Crystal record: Cd4Zn2S5Te (P3m1)

The starting structure is that of CdS (F-43m), with 1/6 of the S replaced by Te and 1/3 of the Cd replaced by Zn in one ordered arrangement.

Structure relaxed by PBE in our DFT code. Also run on that structure: the hybrid PBE0+D4 (our DFT code) and vdW-DF-cx+U (VASP; U = 7.5 eV on Zn d).

Computing times, on virtual CPUs of a shared Intel Xeon (Granite Rapids) server
Method | k-points | One run
PBE (our DFT code) | 7×7×1 | 1.7 min on 1 CPU
vdW-DF-cx+U (VASP) | 7×7×1 | not given
r2SCAN+D3(BJ) (our DFT code) | 7×7×1 | 58 s on 1 CPU
PBE0+D4 (our DFT code) | 4×4×1 | 7.7 min on 1 CPU
One run is the wall time to compute the 12-atom cell from scratch, at fixed geometry with those k-points, plus any analysis of its bands, orbitals and charges, which differs between methods.

Spin-orbit coupling is left out of the properties listed below, though the crystal holds Te. The formation energy's elemental references include the S8 molecule.

The crystal is trigonal (P3m1). Its primitive cell in fractional coordinates:
a, b, c = 4.166, 4.166, 20.408 Å; α, β, γ = 90°, 90°, 120°
S 0.3333 0.6667 0.2915
S 0.6667 0.3333 0.4596
S 0 0 0.6282
S 0.3333 0.6667 0.7973
S 0.6667 0.3333 0.9443
Zn 0.3333 0.6667 0.1768
Zn 0.6667 0.3333 0.8292
Cd 0 0 0.9876
Cd 0.6667 0.3333 0.3343
Cd 0 0 0.5029
Cd 0.3333 0.6667 0.6716
Te 0 0 0.1268

Property | Method and value
Band gap (eV) | PBE gives 0.26, PBE0+D4 gives 1.77, vdW-DF-cx+U gives 0.32
Formation energy (eV/atom) | PBE gives −0.634
Volume per atom (Å³) | PBE gives 25.56
Bulk modulus (GPa) | PBE gives 53
Harmonic-mean electron mass (m_e) | vdW-DF-cx+U gives 0.106
Harmonic-mean hole mass (m_e) | vdW-DF-cx+U gives 0.27

The PBE gap is so narrow that the bands may be crossed or inverted. The force field Stillinger-Weber disagrees on the bulk modulus, giving 73 GPa. r2SCAN+D3(BJ) in our DFT code disagrees on the formation energy, giving −0.806 eV/atom.

At 0 K, PBE finds no imaginary vibration at the zone centre.